Relaxed structures: W4MoN5

One point defect at a time was put into W4MoN5: N vacancy (site 2 of 3); N vacancy (site 3 of 3). The perfect cell has 40 atoms. Its lattice was held, and the atoms relaxed.

A neutral N vacancy (site 2 of 3) in W4MoN5 (P-6m2), 40-atom cell, relaxed in PBEsol (VASP):
{"group": "P3m1", "cell": {"a": 5.693, "c": 14.358}, "sites": [["Mo", "1c", "2/3", "1/3", 0.9994], ["Mo", "3d", 0.1653, 0.3306, 0.9983], ["N", "1a", 0, 0, 0.0943], ["N", "1a", 0, 0, 0.2962], ["N", "1a", 0, 0, 0.5027], ["N", "1a", 0, 0, 0.7059], ["N", "3d", 0.0007, 0.5004, 0.2978], ["N", "3d", 0.0009, 0.5004, 0.5013], ["N", "3d", 0.004, 0.502, 0.8986], ["N", "3d", 0.5018, 0.0036, 0.7022], ["N", "3d", 0.5018, 0.0036, 0.1008], ["W", "1c", "2/3", "1/3", 0.1987], ["W", "1c", "2/3", "1/3", 0.4002], ["W", "1c", "2/3", "1/3", 0.6017], ["W", "1c", "2/3", "1/3", 0.8028], ["W", "3d", 0.1648, 0.3296, 0.803], ["W", "3d", 0.1665, 0.333, 0.3994], ["W", "3d", 0.167, 0.3339, 0.1974], ["W", "3d", 0.1675, 0.3351, 0.6015]]}

A neutral N vacancy (site 3 of 3) in W4MoN5 (P-6m2), 40-atom cell, relaxed in PBEsol (VASP):
{"group": "P-6m2", "cell": {"a": 5.693, "c": 14.358}, "sites": [["Mo", "1e", "2/3", "1/3", 0], ["Mo", "3j", 0.1646, 0.3292, 0], ["N", "2g", 0, 0, 0.1067], ["N", "2g", 0, 0, 0.3053], ["N", "3k", 0.0039, 0.502, 0.5], ["N", "6n", 0.0013, 0.5006, 0.1051], ["N", "6n", 0.5019, 0.0038, 0.3014], ["W", "2i", "2/3", "1/3", 0.2005], ["W", "2i", "2/3", "1/3", 0.4012], ["W", "6n", 0.1641, 0.3282, 0.4024], ["W", "6n", 0.1671, 0.3343, 0.2012]]}
